Relaxed structures: Co3Ge2S2

A uniaxial stress strained Co3Ge2S2 along [0001]. Positive strain is tensile. Indices refer to the conventional cell of the ordered crystal (R-3m). The atoms and the rest of the lattice relaxed, so that the only stress is the imposed one.

Co3Ge2S2 (R-3m), -2.4% uniaxial strain along [0001], spin-polarized, relaxed in PBEsol (VASP):
{"group": "R-3m", "cell": {"a": 5.136, "c": 12.004}, "sites": [["Co", "9d", 0, 0.5, 0.5], ["Ge", "3a", 0, 0, 0], ["Ge", "3b", 0, 0, 0.5], ["S", "6c", 0, 0, 0.2913]]}

Co3Ge2S2 (R-3m), -1.2% uniaxial strain along [0001], spin-polarized, relaxed in PBEsol (VASP):
{"group": "R-3m", "cell": {"a": 5.117, "c": 12.151}, "sites": [["Co", "9d", 0, 0.5, 0.5], ["Ge", "3a", 0, 0, 0], ["Ge", "3b", 0, 0, 0.5], ["S", "6c", 0, 0, 0.291]]}

Co3Ge2S2 (R-3m), +1.2% uniaxial strain along [0001], spin-polarized, relaxed in PBEsol (VASP):
{"group": "R-3m", "cell": {"a": 5.081, "c": 12.447}, "sites": [["Co", "9d", 0, 0.5, 0.5], ["Ge", "3a", 0, 0, 0], ["Ge", "3b", 0, 0, 0.5], ["S", "6c", 0, 0, 0.2901]]}

Co3Ge2S2 (R-3m), +2.4% uniaxial strain along [0001], relaxed in PBEsol (VASP):
{"group": "R-3m", "cell": {"a": 5.065, "c": 12.594}, "sites": [["Co", "9d", 0, 0.5, 0.5], ["Ge", "3a", 0, 0, 0], ["Ge", "3b", 0, 0, 0.5], ["S", "6c", 0, 0, 0.2896]]}

Co3Ge2S2 (R-3m), +2.4% uniaxial strain along [0001], other dimensions held, relaxed in PBEsol (VASP):
{"group": "R-3m", "cell": {"a": 5.099, "c": 12.594}, "sites": [["Co", "9d", 0, 0.5, 0.5], ["Ge", "3a", 0, 0, 0], ["Ge", "3b", 0, 0, 0.5], ["S", "6c", 0, 0, 0.2891]]}
